Relaxed structures: Fe3Co4Si

In Fe3Co4Si, every Co atom was replaced by Ni, Ir or Pt. Each began in the structure of Fe3Co4Si, and the atoms and the lattice relaxed within its symmetry.

Fe3Co4Si (I4/mmm), spin-polarized, relaxed in HSE06:
{"group": "I4/mmm", "cell": {"a": 4.016, "c": 11.369}, "sites": [["Co", "8g", 0, 0.5, 0.1245], ["Fe", "2a", 0, 0, 0], ["Fe", "4e", 0, 0, 0.253], ["Si", "2b", 0, 0, 0.5]]}

Fe3Ni4Si (I4/mmm), spin-polarized, relaxed in r2SCAN:
{"group": "I4/mmm", "cell": {"a": 3.558, "c": 13.992}, "sites": [["Fe", "2a", 0, 0, 0], ["Fe", "4e", 0, 0, 0.2516], ["Ni", "8g", 0, 0.5, 0.1216], ["Si", "2b", 0, 0, 0.5]]}

Fe3Ir4Si (I4/mmm), spin-polarized, not the ground state, unstable to distortion according to a learned potential, relaxed in r2SCAN (doubtful):
{"group": "I4/mmm", "cell": {"a": 4.062, "c": 13.009}, "sites": [["Fe", "2a", 0, 0, 0], ["Fe", "4e", 0, 0, 0.2502], ["Ir", "8g", 0, 0.5, 0.117], ["Si", "2b", 0, 0, 0.5]]}

Fe3Pt4Si (I4/mmm), spin-polarized, relaxed in r2SCAN:
{"group": "I4/mmm", "cell": {"a": 3.868, "c": 14.808}, "sites": [["Fe", "2a", 0, 0, 0], ["Fe", "4e", 0, 0, 0.2518], ["Pt", "8g", 0, 0.5, 0.1219], ["Si", "2b", 0, 0, 0.5]]}

Fe3Pt4Si (I4/mmm), spin-polarized, relaxed in HSE06:
{"group": "I4/mmm", "cell": {"a": 3.941, "c": 14.62}, "sites": [["Fe", "2a", 0, 0, 0], ["Fe", "4e", 0, 0, 0.2508], ["Pt", "8g", 0, 0.5, 0.1175], ["Si", "2b", 0, 0, 0.5]]}

Fe3Pt4Si (I4/mmm), held on the lattice of Fe3Co4Si, spin-polarized, relaxed in PBEsol:
{"group": "I4/mmm", "cell": {"a": 3.897, "c": 11.365}, "sites": [["Fe", "2a", 0, 0, 0], ["Fe", "4e", 0, 0, 0.2482], ["Pt", "8g", 0, 0.5, 0.1216], ["Si", "2b", 0, 0, 0.5]]}

Fe3Pt4Si (I4/mmm), held on the lattice of Fe3Co4Si, spin-polarized, relaxed in r2SCAN:
{"group": "I4/mmm", "cell": {"a": 3.994, "c": 11.274}, "sites": [["Fe", "2a", 0, 0, 0], ["Fe", "4e", 0, 0, 0.2494], ["Pt", "8g", 0, 0.5, 0.1209], ["Si", "2b", 0, 0, 0.5]]}
